Relaxed structures: NaSrGaF6

One point defect at a time was put into NaSrGaF6: F vacancy; O interstitial. The perfect cell has 27 atoms. Its lattice was held, and the atoms relaxed.

NaSrGaF6 (P312), relaxed in PBEsol:
{"group": "P312", "cell": {"a": 5.478, "c": 5.04}, "sites": [["F", "6l", 0.3808, 0.0464, 0.7844], ["Ga", "1e", "2/3", "1/3", 0], ["Na", "1a", 0, 0, 0], ["Sr", "1d", "1/3", "2/3", 0.5]]}

NaSrGaF6 (P312), relaxed in r2SCAN:
{"group": "P312", "cell": {"a": 5.461, "c": 5.055}, "sites": [["F", "6l", 0.3801, 0.0484, 0.7859], ["Ga", "1e", "2/3", "1/3", 0], ["Na", "1a", 0, 0, 0], ["Sr", "1d", "1/3", "2/3", 0.5]]}

NaSrGaF6 (P312), relaxed in r2SCAN+D4:
{"group": "P312", "cell": {"a": 5.45, "c": 5.037}, "sites": [["F", "6l", 0.3795, 0.0484, 0.7853], ["Ga", "1e", "2/3", "1/3", 0], ["Na", "1a", 0, 0, 0], ["Sr", "1d", "1/3", "2/3", 0.5]]}

A neutral F vacancy in NaSrGaF6 (P312), 27-atom cell, spin-polarized, relaxed in HSE06:
26
Lattice="2.7459 -4.7561 -5.0799 -5.4918 0 -5.0799 2.7459 4.7561 -5.0799" pbc="T T T"
F -0.741 -1.778 -11.229
F -1.181 1.569 -11.216
Ga 0.022 -3.151 -10.153
Ga 2.714 1.517 -10.234
Na -2.727 -4.733 -10.15
Na -0.047 0.008 -10.062
F -1.539 -3.144 -9.059
F 0.829 -1.798 -9.089
F -2.007 0.229 -9.052
F 3.584 0.194 -9.05
F -1.947 2.94 -9.064
F 1.127 1.549 -9.019
Sr 0.057 3.132 -7.652
Sr -2.826 -1.591 -7.637
Sr 2.775 -1.569 -7.606
F 1.621 -3.177 -6.214
F -0.861 -1.794 -6.209
F 1.96 0.244 -6.159
F -3.51 0.259 -6.158
F -1.156 1.625 -6.158
F 1.985 2.958 -6.165
Na -0.014 -0.026 -5.112
Ga 2.734 1.592 -5.067
F 0.732 -1.863 -4.054
F -1.968 0.237 -3.983
F 1.166 1.593 -4.007

A neutral F vacancy in NaSrGaF6 (P312), 27-atom cell, spin-polarized, relaxed in PBEsol:
26
Lattice="2.7389 -4.744 -5.0399 -5.4779 0 -5.0399 2.7389 4.744 -5.0399" pbc="T T T"
F -0.746 -1.768 -11.152
F -1.169 1.567 -11.142
Ga 2.707 1.517 -10.152
Na -2.721 -4.722 -10.067
Ga 0.02 -3.143 -10.071
Na -0.043 0.01 -9.987
F -1.544 -3.133 -8.973
F 0.833 -1.786 -9.007
F -1.996 0.223 -8.968
F 3.569 0.177 -8.975
F -1.934 2.939 -8.981
F 1.116 1.548 -8.932
Sr -2.819 -1.581 -7.576
Sr 0.054 3.127 -7.588
Sr 2.766 -1.57 -7.544
F 1.617 -3.185 -6.188
F -0.865 -1.781 -6.175
F 1.954 0.234 -6.122
F -3.505 0.252 -6.121
F -1.146 1.622 -6.121
F 1.977 2.956 -6.131
Na -0.014 -0.024 -5.07
Ga 2.73 1.588 -5.028
F 0.744 -1.85 -4.013
F 1.157 1.59 -3.964
F -1.962 0.229 -3.938

A neutral F vacancy in NaSrGaF6 (P312), 27-atom cell, spin-polarized, relaxed in r2SCAN:
26
Lattice="2.7306 -4.7296 -5.0551 -5.4612 0 -5.0551 2.7306 4.7296 -5.0551" pbc="T T T"
F -0.728 -1.756 -11.18
F -1.167 1.546 -11.156
Ga 2.689 1.495 -10.193
Na -2.708 -4.705 -10.092
Ga 0.024 -3.133 -10.108
Na -0.043 0.008 -10.005
F -1.533 -3.129 -9.014
F 0.826 -1.784 -9.042
F -1.99 0.227 -8.997
F 3.577 0.209 -8.992
F 1.124 1.537 -8.965
F -1.942 2.932 -9.007
Sr -2.829 -1.587 -7.603
Sr 2.759 -1.559 -7.563
Sr 0.057 3.136 -7.599
F 1.606 -3.185 -6.195
F -0.854 -1.788 -6.19
F 1.939 0.248 -6.133
F -3.505 0.262 -6.138
F -1.145 1.603 -6.139
F 1.995 2.954 -6.139
Na -0.017 -0.03 -5.096
Ga 2.72 1.584 -5.036
F 0.72 -1.847 -4.048
F -1.945 0.235 -3.969
F 1.148 1.578 -3.987

A neutral F vacancy in NaSrGaF6 (P312), 27-atom cell, spin-polarized, relaxed in r2SCAN+D4:
26
Lattice="2.725 -4.7198 -5.0372 -5.45 0 -5.0372 2.725 4.7198 -5.0372" pbc="T T T"
F -0.723 -1.746 -11.143
F -1.162 1.538 -11.119
Ga 2.677 1.489 -10.158
Na -2.704 -4.696 -10.052
Ga 0.024 -3.125 -10.073
Ga -2.734 1.58 -10.055
Na -0.04 0.011 -9.965
F -1.529 -3.125 -8.977
F 0.825 -1.777 -9.007
F -1.984 0.225 -8.962
F 3.567 0.205 -8.958
F -1.937 2.929 -8.971
F 1.119 1.543 -8.929
Sr -2.827 -1.583 -7.575
Sr 0.054 3.143 -7.563
Sr 2.753 -1.56 -7.532
F 1.596 -3.194 -6.182
F -0.85 -1.784 -6.176
F 1.933 0.247 -6.115
F -3.503 0.265 -6.121
F -1.141 1.598 -6.121
F 1.996 2.951 -6.12
Na -0.016 -0.031 -5.082
F 0.723 -1.845 -4.041
F -1.936 0.235 -3.956
F 1.144 1.571 -3.971

A neutral O interstitial in NaSrGaF6 (P312), 27-atom cell, relaxed in HSE06:
28
Lattice="2.7459 -4.7561 -5.0799 -5.4918 0 -5.0799 2.7459 4.7561 -5.0799" pbc="T T T"
F -1.069 0.874 -12.102
F 1.849 0.307 -11.299
F -0.802 -1.825 -11.183
O -1.152 1.819 -11.02
Ga 2.703 1.587 -10.178
Ga -0.021 -3.189 -10.12
Na 0.005 -0.013 -10.061
F 3.399 0.112 -9.22
F -1.594 -3.181 -9.065
F 0.761 -1.837 -9.021
F -1.97 0.283 -8.997
F 1.177 1.625 -9.035
F -2.069 2.991 -8.997
Sr -2.695 -1.538 -7.635
Sr 2.724 -1.549 -7.558
Sr -0.079 3.188 -7.576
F 1.524 -3.178 -6.183
F -0.775 -1.766 -6.146
F -3.542 0.22 -6.135
F 1.941 0.231 -6.057
F -1.197 1.571 -6.111
F 1.811 2.92 -6.063
Na 2.704 -4.741 -5.094
Na -0.038 -0.018 -4.989
Ga 2.639 1.611 -4.966
F 0.807 -1.871 -3.988
F -2.003 0.207 -3.956
F 1.118 1.537 -3.861

A neutral O interstitial in NaSrGaF6 (P312), 27-atom cell, relaxed in PBEsol:
28
Lattice="2.7389 -4.744 -5.0399 -5.4779 0 -5.0399 2.7389 4.744 -5.0399" pbc="T T T"
F -1.085 0.896 -12.05
F 1.834 0.302 -11.223
F -0.8 -1.805 -11.11
O -1.143 1.82 -10.912
Ga 2.697 1.582 -10.099
Ga -0.02 -3.178 -10.044
Na 0.001 -0.01 -9.972
F 3.395 0.095 -9.143
F -1.599 -3.17 -8.989
F 0.766 -1.827 -8.936
F -1.967 0.27 -8.903
F 1.173 1.625 -8.946
F -2.043 2.988 -8.921
Sr -2.693 -1.545 -7.569
Sr 2.715 -1.547 -7.494
Sr -0.076 3.183 -7.513
F 1.526 -3.178 -6.152
F -0.776 -1.756 -6.111
F -3.532 0.216 -6.105
F -1.182 1.572 -6.073
F 1.931 0.217 -6.018
F 1.798 2.914 -6.023
Na 2.703 -4.734 -5.062
Na -0.039 -0.017 -4.947
Ga 2.632 1.601 -4.923
F 0.815 -1.863 -3.951
F -1.998 0.2 -3.914
F 1.11 1.535 -3.813

A neutral O interstitial in NaSrGaF6 (P312), 27-atom cell, relaxed in r2SCAN:
28
Lattice="2.7306 -4.7296 -5.0551 -5.4612 0 -5.0551 2.7306 4.7296 -5.0551" pbc="T T T"
F -1.076 0.878 -12.057
F 1.817 0.317 -11.262
F -0.787 -1.807 -11.137
O -1.145 1.832 -10.942
Ga -0.018 -3.174 -10.073
Ga 2.69 1.576 -10.136
Na -0.003 -0.007 -10.027
F 3.395 0.1 -9.191
F -1.593 -3.184 -9.027
F 0.743 -1.816 -8.971
F 1.175 1.6 -8.984
F -1.935 0.3 -8.929
F -2.077 2.998 -8.943
Sr -2.67 -1.538 -7.604
Sr 2.708 -1.529 -7.523
Sr -0.085 3.167 -7.543
F 1.516 -3.174 -6.175
F -0.76 -1.743 -6.118
F -3.52 0.214 -6.116
F -1.177 1.552 -6.077
F 1.93 0.22 -6.009
F 1.786 2.9 -6.027
Na 2.691 -4.719 -5.097
Na -0.034 -0.021 -4.953
Ga 2.619 1.604 -4.926
F 0.809 -1.864 -3.969
F -1.981 0.206 -3.928
F 1.108 1.509 -3.817

A neutral O interstitial in NaSrGaF6 (P312), 27-atom cell, relaxed in r2SCAN+D4:
28
Lattice="2.725 -4.7198 -5.0372 -5.45 0 -5.0372 2.725 4.7198 -5.0372" pbc="T T T"
F -1.069 0.878 -12.013
F 1.811 0.316 -11.229
F -0.789 -1.803 -11.098
O -1.143 1.837 -10.904
Ga 2.685 1.572 -10.104
Ga -0.019 -3.169 -10.035
Na -0.004 -0.006 -9.997
F 3.393 0.098 -9.163
F -1.594 -3.188 -8.993
F 0.732 -1.808 -8.932
F -1.917 0.311 -8.886
F 1.173 1.59 -8.948
F -2.086 3.003 -8.904
Sr -2.662 -1.534 -7.585
Sr 2.704 -1.524 -7.502
Sr -0.089 3.157 -7.523
F 1.514 -3.166 -6.16
F -0.76 -1.737 -6.099
F -3.51 0.21 -6.097
F -1.171 1.552 -6.052
F 1.932 0.213 -5.981
F 1.774 2.89 -6.007
Na -0.033 -0.021 -4.937
Ga 2.614 1.602 -4.904
F 0.805 -1.859 -3.952
F -1.971 0.206 -3.909
F 1.105 1.495 -3.794
Na -0.04 0.01 -0.055
